Relaxed structures: Nb2MnSi6

Biaxial strain was applied to Nb2MnSi6 in the (001) plane. Positive strain is tensile. Indices refer to the conventional cell of the ordered crystal (C222). On the hexagonal axes of the simpler crystal in which Mn and Nb aren't told apart, (001) is of the type {0001}. The atoms and the rest of the lattice relaxed, so that the only stress is the imposed one.

Nb2MnSi6 (C222), +1% biaxial strain in the (001) plane, spin-polarized, relaxed in PBE (GPAW):
{"group": "C222", "cell": {"a": 4.678, "b": 8.301, "c": 6.506}, "sites": [["Mn", "2b", 0, 0.5, 0], ["Nb", "4k", 0.25, 0.25, 0.3307], ["Si", "4g", 0, 0.16, 0], ["Si", "8l", 0.2473, 0.0785, 0.6738]]}

Nb2MnSi6 (C222), +2% biaxial strain in the (001) plane, spin-polarized, relaxed in PBE (GPAW):
{"group": "C222", "cell": {"a": 4.725, "b": 8.383, "c": 6.475}, "sites": [["Mn", "2b", 0, 0.5, 0], ["Nb", "4k", 0.25, 0.25, 0.3313], ["Si", "4g", 0, 0.1602, 0], ["Si", "8l", 0.2472, 0.0781, 0.674]]}

Nb2MnSi6 (C222), +3% biaxial strain in the (001) plane, spin-polarized, relaxed in PBE (GPAW):
{"group": "C222", "cell": {"a": 4.771, "b": 8.465, "c": 6.446}, "sites": [["Mn", "2b", 0, 0.5, 0], ["Nb", "4k", 0.25, 0.25, 0.332], ["Si", "4g", 0, 0.1605, 0], ["Si", "8l", 0.2471, 0.0776, 0.6742]]}

Nb2MnSi6 (C222), +3% biaxial strain in the (001) plane, other dimensions held, spin-polarized, relaxed in PBE (GPAW):
{"group": "C222", "cell": {"a": 4.771, "b": 8.465, "c": 6.537}, "sites": [["Mn", "2b", 0, 0.5, 0], ["Nb", "4k", 0.25, 0.25, 0.331], ["Si", "4g", 0, 0.16, 0], ["Si", "8l", 0.247, 0.0784, 0.6737]]}
